Computed properties of Sc4Bi3S (Cmmm)

This crystal was derived from Sc4Sb3S (Cmmm) by replacing Sb by P, then replacing P by Bi.

Method
Structure relaxed by r2SCAN in our DFT code. Relaxed separately: the hybrid HSE06 (our DFT code), PBEsol (our DFT code) and the machine-learned potential SevenNet-l3i5.

Computing times, on virtual CPUs of a shared AMD EPYC server
Method | k-points | One run
r2SCAN (our DFT code) | 7×7×11 | 1.8 min on 1 CPU
r2SCAN (VASP) | 7×7×11 | not given
PBEsol (our DFT code) | 7×7×11 | 67 s on 1 CPU
r2SCAN+D3(BJ) (our DFT code) | 7×7×11 | 81 s on 1 CPU
HSE06 (our DFT code) | 6×6×9 | 96 s on 8 CPUs
HISS (our DFT code) | 6×6×9 | 2.1 min on 8 CPUs
SevenNet-l3i5 | n/a | under 1 s on 1 CPU
One run is the wall time to compute the 8-atom cell from scratch, at fixed geometry with those k-points, plus any analysis of its bands, orbitals and charges, which differs between methods.

The formation energy's elemental references include the S8 molecule. HSE06 tends to make a metal's bands too wide and its moments too large, so a GGA is often nearer to measurement. The density of states is a broadened average over interpolated bands, and can be 20% or more from the value at the Fermi level itself.

Structure
The crystal is orthorhombic (Cmmm). Its primitive cell in extended XYZ format, in Å:
8
Lattice="0 -5.8253 4.1391 0 5.8253 4.1391 -4.1062 0 0" pbc="T T T"
S -2.053 0 0
Sc 0 0 1.911
Sc 0 0 6.367
Sc -2.053 -3.055 4.139
Sc -2.053 3.055 4.139
Bi -2.053 0 4.139
Bi 0 2.913 2.07
Bi 0 -2.913 2.07

Properties
Property | Method and value
Formation energy (eV/atom) | r2SCAN gives −1.090, HSE06 gives −1.065, PBEsol gives −0.971, SevenNet-l3i5 gives −0.970
Volume per atom (Å³) | r2SCAN gives 24.75, HSE06 gives 24.53, PBEsol gives 23.84, SevenNet-l3i5 gives 25.11
Bulk modulus (GPa) | PBEsol gives 71, SevenNet-l3i5 gives 77
Density of states at E_F (states/eV per atom) | r2SCAN gives 0.39, HSE06 gives 0.31, PBEsol gives 0.45
Shear modulus (GPa) | PBEsol gives 38, SevenNet-l3i5 gives 26
Debye temperature from elasticity (K) | PBEsol gives 262, SevenNet-l3i5 gives 222
Highest phonon at Γ (cm⁻¹) | PBEsol gives 252, SevenNet-l3i5 gives 353

It has no band gap in r2SCAN, and the states at the Fermi level are mainly Sc d. It has none in HSE06 or HISS either.

Stability
At 0 K, PBEsol finds no imaginary vibration at the zone centre.